Tetragonal IrPt4Pd3 from first principles

The starting structure is a calculated one from the Alexandria database (agm006076388).

How was it computed?
We optimised the atoms and lattice with plane-wave r2SCAN in our DFT code, keeping the symmetry. We then ran the hybrid HSE06 (our DFT code) on the result. For comparison we relaxed it with PBEsol (our DFT code) and the machine-learned potential PET-OMat-S.

Computing times, on virtual CPUs of a shared AMD EPYC server
Method | k-points | One run
r2SCAN (our DFT code) | 9×9×9 | 72 s on 1 CPU
r2SCAN (VASP) | 9×9×9 | not given
PBEsol (our DFT code) | 9×9×9 | 52 s on 1 CPU
r2SCAN+SOC (our DFT code) | 9×9×9 | 76 s on 2 CPUs
HSE06 (our DFT code) | 9×9×9 | 42 s on 16 CPUs
PET-OMat-S | n/a | under 1 s on 1 CPU
One run is the wall time to compute the 8-atom cell from scratch, at fixed geometry with those k-points, plus any analysis of its bands, orbitals and charges, which differs between methods.

HSE06 tends to make a metal's bands too wide and its moments too large, so a GGA is often nearer to measurement. The density of states is a broadened average over interpolated bands, and can be 20% or more from the value at the Fermi level itself.

Where are the atoms?
The crystal is tetragonal (I4/mmm). Its primitive cell in POSCAR format:
IrPt4Pd3
1.0
0 -3.8987 0
-3.8987 0 0
-1.9493 1.9493 -7.8754
Pd Ir Pt
3 1 4
Direct
0.5 0.5 0
0.7517 0.2483 0.5034
0.2483 0.7517 0.4966
0 0 0
0.3772 0.1228 0.7544
0.6228 0.8772 0.2456
0.8772 0.6228 0.7544
0.1228 0.3772 0.2456

What does the calculation predict?
Property | r2SCAN | HSE06 | PBEsol | PET-OMat-S
Formation energy (eV/atom) | 0.010 | n/a | 0.009 | −0.002
Volume per atom (Å³) | 14.96 | n/a | 14.68 | 15.29
Bulk modulus (GPa) | n/a | n/a | 267 | 219
Density of states at E_F (states/eV per atom) | 1.46 | 1.06 | 1.54 | n/a
Shear modulus (GPa) | n/a | n/a | 87 | 67
Debye temperature from elasticity (K) | n/a | n/a | 299 | 265
Highest phonon at Γ (cm⁻¹) | n/a | n/a | 217 | 202

It has no band gap in r2SCAN, and the states at the Fermi level are mainly Pt d and Pd d. It has none in HSE06 either.

What is known of its stability?
At 0 K, PBEsol finds no imaginary vibration at the zone centre.